Relaxed structures: Zr3MoSi2

One point defect at a time was put into Zr3MoSi2: Si vacancy (9-fold site); Zr vacancy (site 3 of 3). The perfect cell has 24 atoms. Its lattice was held, and the atoms relaxed.

Zr3MoSi2 (Pmc21), relaxed in r2SCAN:
{"group": "Pmc2_1", "cell": {"a": 3.506, "b": 9.079, "c": 6.971}, "sites": [["Mo", "2b", 0.5, 0.0439, 0.5242], ["Si", "2a", 0, 0.1067, 0.2482], ["Si", "2b", 0.5, 0.4125, 0.7784], ["Zr", "2a", 0, 0.181, 0.8341], ["Zr", "2a", 0, 0.4025, 0.4757], ["Zr", "2b", 0.5, 0.3107, 0.1395]]}

A neutral Si vacancy (9-fold site) in Zr3MoSi2 (Pmc21), 24-atom cell, relaxed in r2SCAN:
23
Lattice="-7.012 0 0 3.506 0 6.9712 0 9.0791 0" pbc="T T T"
Mo -5.165 0.415 0.05
Mo -1.847 0.415 0.05
Zr -5.517 6.491 1.111
Zr -1.495 6.491 1.111
Si -3.506 8.144 1.721
Si -5.255 3.755 1.908
Si -1.757 3.755 1.908
Zr 0 1.342 2.243
Zr -3.506 1.669 2.312
Zr -3.506 5.416 3.283
Zr 0 5.191 3.446
Mo -1.836 8.712 3.668
Mo 1.836 8.712 3.668
Zr -1.726 2.82 4.439
Zr 1.726 2.82 4.439
Si 0 0.919 5.104
Si -3.506 1.018 5.23
Si -1.824 5.332 5.523
Si 1.824 5.332 5.523
Zr -3.506 7.491 5.688
Zr 0 7.405 5.87
Zr -3.506 3.515 6.829
Zr 0 3.675 6.78

A neutral Si vacancy (9-fold site) in Zr3MoSi2 (Pmc21), 24-atom cell, relaxed in PBEsol:
23
Lattice="-6.936 0 0 3.468 0 6.9063 0 9.0001 0" pbc="T T T"
Mo -5.111 0.442 0.079
Mo -1.825 0.442 0.079
Zr -5.453 6.43 1.087
Zr -1.483 6.43 1.087
Si -3.468 8.077 1.726
Si -5.207 3.725 1.873
Si -1.729 3.725 1.873
Zr 0 1.346 2.22
Zr -3.468 1.661 2.289
Zr -3.468 5.405 3.226
Zr 0 5.186 3.404
Mo -1.808 8.597 3.668
Mo 1.808 8.597 3.668
Zr -1.709 2.794 4.381
Zr 1.709 2.794 4.381
Si 0 0.914 5.07
Si -3.468 1.005 5.187
Si -1.801 5.281 5.463
Si 1.801 5.281 5.463
Zr -3.468 7.423 5.654
Zr 0 7.334 5.825
Zr -3.468 3.474 6.741
Zr 0 3.596 6.695

A neutral Zr vacancy (site 3 of 3) in Zr3MoSi2 (Pmc21), 24-atom cell, relaxed in r2SCAN:
23
Lattice="-7.012 0 0 3.506 0 6.9712 0 9.0791 0" pbc="T T T"
Mo -5.266 0.469 0.139
Mo -1.746 0.469 0.139
Zr -5.356 6.312 0.986
Zr -1.656 6.312 0.986
Si -3.506 8.114 1.732
Si 0 8.417 1.729
Si -5.165 3.808 1.94
Si -1.847 3.808 1.94
Zr -3.506 1.638 2.279
Zr -3.506 5.599 3.311
Zr 0 5.387 3.354
Mo -1.766 8.653 3.692
Mo 1.766 8.653 3.692
Zr -1.672 2.737 4.353
Zr 1.672 2.737 4.353
Si -3.506 1.003 5.186
Si 0 0.894 5.272
Si -1.848 5.225 5.469
Si 1.848 5.225 5.469
Zr 0 7.365 5.831
Zr -3.506 7.451 5.803
Zr 0 3.629 6.728
Zr -3.506 3.392 6.934

A neutral Zr vacancy (site 3 of 3) in Zr3MoSi2 (Pmc21), 24-atom cell, relaxed in PBEsol:
23
Lattice="-6.936 0 0 3.468 0 6.9063 0 9.0001 0" pbc="T T T"
Mo -5.209 0.501 0.188
Mo -1.727 0.501 0.188
Zr -5.289 6.268 0.955
Zr -1.647 6.268 0.955
Si -3.468 8.05 1.741
Si 0 8.338 1.758
Si -5.134 3.766 1.892
Si -1.802 3.766 1.892
Zr -3.468 1.638 2.266
Zr -3.468 5.531 3.25
Zr 0 5.397 3.297
Mo -1.749 8.541 3.709
Mo 1.749 8.541 3.709
Zr -1.646 2.704 4.29
Zr 1.646 2.704 4.29
Si 0 0.885 5.247
Si -3.468 0.993 5.168
Si -1.823 5.178 5.387
Si 1.823 5.178 5.387
Zr -3.468 7.372 5.749
Zr 0 7.291 5.783
Zr 0 3.585 6.645
Zr -3.468 3.371 6.813
